Crystal record: Fe2IrPd (P4/mmm)

This crystal was built from Fe2CoPd (P4/mmm; itself made from CoFe by substitution) by replacing Co by Ir.

The geometry is from PBE (VASP, 450 eV cutoff) under symmetry constraints. Values from the machine-learned potential MACE-MPA-0 follow a separate relaxation.

Computing times, on virtual CPUs of a shared server
Method | k-points | One run
PBE (VASP) | 14×14×6 | 3.9 min on 1 CPU
MACE-MPA-0 | n/a | under 1 s on 1 CPU
One run is the wall time to compute the 4-atom cell from scratch, at fixed geometry with those k-points, plus any analysis of its bands, orbitals and charges, which differs between methods.

The density of states is a broadened average over interpolated bands, and can be 20% or more from the value at the Fermi level itself. The Fermi velocity is from interpolated bands, which at times puts it 10 to 20% too low. Bulk Fe2IrPd was computed with parallel spins. At its relaxed geometry under PBE, the lower of two antiparallel starts ends about 80 meV per magnetic atom lower, so the moment, gap and stability given are not the ground state's.

The crystal is tetragonal (P4/mmm). Its primitive cell in JSON:
{"lattice_angstrom": [[2.6987, 0.0, 0.0], [0.0, 2.6987, 0.0], [0.0, 0.0, 7.4344]], "species": ["Fe", "Fe", "Ir", "Pd"], "fractional": [[0.0, 0.0, 0.7445], [0.0, 0.0, 0.2555], [0.5, 0.5, 0.5], [0.5, 0.5, 0.0]]}

At 0 K, MACE-MPA-0 finds no imaginary vibration in a supercell of 64 atoms.

Property | Method and value
Formation energy (eV/atom) | PBE gives −0.024, MACE-MPA-0 gives −0.023
Spin moment per atom (μB) | PBE gives 1.48
Volume per atom (Å³) | PBE gives 13.54, MACE-MPA-0 gives 13.77
Bulk modulus (GPa) | MACE-MPA-0 gives 167
Density of states at E_F (states/eV per atom) | PBE gives 1.12
Mean Fermi velocity (10⁵ m/s) | PBE gives 3.0

It has no band gap in PBE, and the states at the Fermi level are mainly Fe d and Ir d.